Trigonal Sr3Cr2O6 from first principles

The starting structure is that of Sr3Co2O6 (R-3c), with Co replaced by Cr.

Method
VASP relaxed the atoms and the lattice in PBE+U, with PBE PAW potentials (O, Cr_pv, Sr_sv), a 520 eV cutoff, Gaussian smearing of 0.05 eV, U = 3.7 eV on Cr d and 4×4×4 k-points along the computed cell's own vectors. r2SCAN was run once at that geometry, with no U, from the same starting spins. Its potential for Cr has the 3p shell in the core. The spins are collinear and spin–orbit coupling is left out, so no moment has an orbital part. An atom's moment is the part within a sphere round it, so the atoms' moments needn't add up to the cell's. In a test, such moments on V to Ni lay typically 0.2 to 0.4 μB from measured ordered moments. In a test, a search of spin orders like the one below ended with antiparallel spins for three in four known antiferromagnets, and with parallel ones for seven in eight ferromagnets.

Computing times, on virtual CPUs of a shared Intel Xeon server
Method | k-points | Work | Runs | Total CPU time
PBE+U (VASP) | 4×4×4 | 1 cell of 22 atoms, relaxed | 6 | 1.8 h
r2SCAN (VASP) | 4×4×4 | 1 cell of 22 atoms, fixed geometry | 1 | 44 min
A total includes any relaxation, mostly from another method's geometry, and further runs for band edges, spin states, other properties or references, whose cells and meshes can differ.

The PBE+U formation energy is against the pure elements, each relaxed by the same method but with no U on Cr. It includes the fitted corrections of Wang et al. (2021) that the Materials Project uses: −0.687 eV for each O and −1.999 eV for each Cr. In a test on known compounds, such values lay typically 0.05 eV per atom from measured enthalpies, and over 0.18 in one case of ten. It doesn't show whether the crystal is stable against other compounds.

Results
Net spin moment of the 22-atom cell: PBE+U gives 0.00 μB, r2SCAN gives 0.01 μB
Formation energy: PBE+U gives −2.795 eV/atom
Volume: PBE+U gives 13.55 Å³ per atom

In PBE+U the state given has antiparallel spins that cancel, and a gap at the computed k-points. Its spins started with sizes of 4 μB on Cr. The crystal was first relaxed from a start with parallel spins, and two other patterns of signs were then tried at that geometry. The lower lay 35 meV per atom of Cr below the first state, so it was relaxed in its turn and is the one given. The first had parallel spins, with a net moment of 12.00 μB for this cell. An order that wasn't tried may lie lower. The relaxation kept the symmetry of the atoms and their starting spins. Any distortions of under 0.02 Å were then averaged out.

Structure
The crystal is trigonal (R-3c). Its 22-atom cell in JSON:
{"lattice_angstrom": [[4.8688, 2.811, 3.6296], [-4.8688, 2.811, 3.6296], [0.0, -5.622, 3.6296]], "species": ["O", "O", "O", "O", "O", "O", "O", "O", "O", "O", "O", "O", "Cr", "Cr", "Cr", "Cr", "Sr", "Sr", "Sr", "Sr", "Sr", "Sr"], "fractional": [[0.0251, 0.7101, 0.9088], [0.7101, 0.9088, 0.0251], [0.9088, 0.0251, 0.7101], [0.5251, 0.4088, 0.2101], [0.4088, 0.2101, 0.5251], [0.2101, 0.5251, 0.4088], [0.9749, 0.2899, 0.0912], [0.2899, 0.0912, 0.9749], [0.0912, 0.9749, 0.2899], [0.4749, 0.5912, 0.7899], [0.5912, 0.7899, 0.4749], [0.7899, 0.4749, 0.5912], [0.0, 0.0, 0.0], [0.5, 0.5, 0.5], [0.75, 0.75, 0.75], [0.25, 0.25, 0.25], [0.1151, 0.3849, 0.75], [0.3849, 0.75, 0.1151], [0.75, 0.1151, 0.3849], [0.6151, 0.25, 0.8849], [0.25, 0.8849, 0.6151], [0.8849, 0.6151, 0.25]]}

Spin moments in μB, in the same order of atoms:
PBE+U: 0.00 0.00 0.00 0.00 0.00 0.00 0.00 0.00 0.00 0.00 0.00 0.00 2.87 2.87 −2.91 −2.91 0.00 0.00 0.00 0.00 0.00 0.00
r2SCAN: 0.00 0.00 0.00 0.00 0.00 0.00 0.00 0.00 0.00 0.00 0.00 0.00 −2.78 −2.78 2.80 2.80 0.00 0.00 0.00 0.00 0.00 0.00